Relaxed structures: Sn3N4

In Sn3N4, one Sn atom in 12 was replaced by Al or Ga. All runs used one cell of 28 atoms, in which the atoms and the lattice relaxed.

Al substituting for Sn in Sn3N4 (P63/m), 1 in 12, relaxed in r2SCAN (VASP):
28
Lattice="0 0 6.8045 8.7956 0.0007 0 -4.3971 7.6365 0" pbc="T T T"
N -1.341 2.583 0.848
Sn 5.922 1.219 0.859
Sn 2.461 1.79 0.881
N 4.372 2.537 0.865
Sn 4.822 4.541 0.881
N 2.887 5.247 0.867
N -1.569 7.411 0.963
N 6.138 0.15 2.552
N 1.504 2.468 2.552
Sn -0.428 3.205 2.552
N -0.097 5.213 2.552
N 5.788 5.159 2.552
Sn 1.867 5.744 2.552
Al -1.578 6.386 2.552
N -1.569 7.411 4.141
Sn 5.922 1.219 4.245
Sn 2.461 1.79 4.222
N 4.372 2.537 4.238
Sn 4.822 4.541 4.222
N 2.887 5.247 4.237
N -1.341 2.583 4.256
N 5.975 0.133 5.954
N 1.509 2.293 5.954
Sn -0.374 3.101 5.954
N 0.027 5.094 5.954
N 5.703 5.119 5.954
Sn 1.954 5.752 5.954
Sn -1.519 6.449 5.954

Al substituting for Sn in Sn3N4 (P63/m), 1 in 12, relaxed in PBEsol (VASP):
28
Lattice="0 0 6.7975 8.7146 -0.0076 0 -4.3638 7.6534 0" pbc="T T T"
N -1.447 2.676 0.847
Sn 5.836 1.175 0.862
Sn 2.388 1.807 0.879
N 4.308 2.514 0.861
Sn 4.842 4.492 0.878
N 2.894 5.195 0.865
N -1.525 7.459 0.961
N 6.18 0.125 2.549
N 1.421 2.464 2.549
Sn -0.493 3.257 2.549
N -2.945 5.166 2.549
N -0.077 5.245 2.549
Sn 1.895 5.724 2.549
Al -1.542 6.43 2.549
N -1.525 7.459 4.137
Sn 5.836 1.175 4.236
Sn 2.388 1.807 4.219
N 4.308 2.514 4.237
Sn 4.842 4.492 4.221
N 2.894 5.195 4.233
N -1.447 2.676 4.252
N 5.979 0.103 5.948
N 1.411 2.266 5.948
Sn -0.441 3.147 5.948
N 0.038 5.12 5.948
N 5.68 5.133 5.948
Sn 1.979 5.733 5.948
Sn -1.483 6.497 5.948
